Relaxed structures: B4PAsSb2

One point defect at a time was put into B4PAsSb2: B vacancy; Sb-on-As antisite; Sb vacancy. The perfect cell has 32 atoms. Its lattice was held, and the atoms relaxed.

B4PAsSb2 (I-42m), relaxed in r2SCAN (VASP):
{"group": "I-42m", "cell": {"a": 4.947, "c": 9.973}, "sites": [["As", "2a", 0, 0, 0], ["B", "8i", 0.2384, 0.2384, 0.3887], ["P", "2b", 0, 0, 0.5], ["Sb", "4d", 0, 0.5, 0.25]]}

A neutral B vacancy in B4PAsSb2 (I-42m), 32-atom cell, spin-polarized, relaxed in r2SCAN (VASP):
31
Lattice="4.9467 -4.9467 0 -4.9467 -4.9467 0 0 -4.9467 -9.9728" pbc="T T T"
B -1.289 -8.604 -8.902
B 3.648 -8.595 -8.854
B 1.288 -6.235 -8.859
B 1.293 -11.186 -8.843
Sb -0.008 -12.372 -7.462
Sb -2.456 -9.886 -7.509
Sb 2.478 -9.885 -7.462
Sb -0.007 -7.437 -7.509
B -1.206 -11.072 -6.069
B -3.752 -8.73 -6.088
B 1.178 -8.687 -6.069
B -1.163 -6.142 -6.088
P 0.113 -5.06 -5.059
P -0.007 -9.887 -4.978
As -2.465 -7.428 -4.981
As 2.414 -7.36 -4.964
B -1.181 -8.712 -3.862
B -3.763 -6.131 -3.887
B 1.17 -6.117 -3.849
Sb -0.008 -7.416 -2.484
Sb -2.411 -4.873 -2.519
Sb 2.47 -4.939 -2.484
Sb -0.073 -2.536 -2.519
B 1.289 -8.601 -1.108
B -1.303 -6.231 -1.11
B 3.654 -6.236 -1.108
B 1.284 -3.644 -1.11
P 2.468 -7.415 -0.003
As 0.007 -4.954 -0.007
As 4.945 -4.945 -0.001
P 2.466 -2.466 0

A neutral B vacancy in B4PAsSb2 (I-42m), 32-atom cell, spin-polarized, relaxed in PBEsol (VASP):
31
Lattice="4.9289 -4.9289 0 -4.9289 -4.9289 0 0 -4.9289 -9.9375" pbc="T T T"
B -1.284 -8.574 -8.868
B 1.289 -11.146 -8.82
B 3.634 -8.563 -8.831
B 1.282 -6.211 -8.829
Sb -2.45 -9.853 -7.474
Sb -0.005 -7.408 -7.474
Sb -0.009 -12.327 -7.437
Sb 2.469 -9.849 -7.437
B -3.743 -8.695 -6.055
B -1.163 -6.115 -6.055
B -1.199 -11.036 -6.036
B 1.178 -8.659 -6.036
P -0.006 -9.852 -4.958
As -2.457 -7.401 -4.961
P 0.104 -5.033 -5.019
As 2.414 -7.343 -4.924
B -1.177 -8.68 -3.852
B -3.75 -6.108 -3.875
B 1.167 -6.096 -3.828
Sb -0.008 -7.392 -2.47
Sb -2.402 -4.856 -2.544
Sb 2.463 -4.921 -2.47
Sb -0.073 -2.527 -2.544
B 1.29 -8.577 -1.108
B -1.304 -6.202 -1.111
B 3.648 -6.219 -1.108
B 1.273 -3.625 -1.111
As 0 -9.858 -0.005
P -2.475 -7.383 -0.006
P 2.463 -7.392 -0.009
As 0.005 -4.934 -0.012

A neutral Sb-on-As antisite in B4PAsSb2 (I-42m), 32-atom cell, relaxed in r2SCAN (VASP):
{"group": "I-4m2", "cell": {"a": 6.996, "c": 19.946}, "sites": [["As", "2b", 0, 0, 0.5], ["As", "2c", 0, 0.5, 0.25], ["As", "2d", 0, 0.5, 0.75], ["B", "8i", 0, 0.2354, 0.6957], ["B", "8i", 0, 0.2389, 0.1938], ["B", "8i", 0, 0.2614, 0.4448], ["B", "8i", 0, 0.2745, 0.9409], ["P", "4e", 0, 0, 0.2485], ["P", "4f", 0, 0.5, 0.5011], ["Sb", "2a", 0, 0, 0], ["Sb", "16j", 0.2475, 0.2477, 0.6259]]}

A neutral Sb-on-As antisite in B4PAsSb2 (I-42m), 32-atom cell, relaxed in PBEsol (VASP):
{"group": "I-4m2", "cell": {"a": 6.971, "c": 19.875}, "sites": [["As", "2b", 0, 0, 0.5], ["As", "2c", 0, 0.5, 0.25], ["As", "2d", 0, 0.5, 0.75], ["B", "8i", 0, 0.2355, 0.696], ["B", "8i", 0, 0.2391, 0.1939], ["B", "8i", 0, 0.2614, 0.445], ["B", "8i", 0, 0.2745, 0.9409], ["P", "4e", 0, 0, 0.2484], ["P", "4f", 0, 0.5, 0.5009], ["Sb", "2a", 0, 0, 0], ["Sb", "16j", 0.2475, 0.2475, 0.6259]]}

A neutral Sb vacancy in B4PAsSb2 (I-42m), 32-atom cell, spin-polarized, relaxed in r2SCAN (VASP):
{"group": "I-4", "cell": {"a": 6.996, "c": 19.946}, "sites": [["As", "8g", 0.2492, 0.2503, 0.8748], ["B", "8g", 0.01, 0.2287, 0.6756], ["B", "8g", 0.0105, 0.7485, 0.4316], ["B", "8g", 0.0111, 0.2522, 0.1802], ["B", "8g", 0.0122, 0.7503, 0.9301], ["P", "8g", 0.2487, 0.75, 0.3749], ["Sb", "2a", 0, 0, 0], ["Sb", "2b", 0, 0, 0.5], ["Sb", "2c", 0, 0.5, 0.25], ["Sb", "4e", 0, 0, 0.2471], ["Sb", "4f", 0, 0.5, 0.5015]]}

A neutral Sb vacancy in B4PAsSb2 (I-42m), 32-atom cell, spin-polarized, relaxed in PBEsol (VASP):
{"group": "I-4", "cell": {"a": 6.971, "c": 19.875}, "sites": [["As", "8g", 0.249, 0.2501, 0.8748], ["B", "8g", 0.01, 0.2306, 0.6758], ["B", "8g", 0.0105, 0.7489, 0.4312], ["B", "8g", 0.011, 0.2521, 0.18], ["B", "8g", 0.0121, 0.7504, 0.93], ["P", "8g", 0.2491, 0.7499, 0.3748], ["Sb", "2a", 0, 0, 0], ["Sb", "2b", 0, 0, 0.5], ["Sb", "2c", 0, 0.5, 0.25], ["Sb", "4e", 0, 0, 0.2472], ["Sb", "4f", 0, 0.5, 0.5013]]}
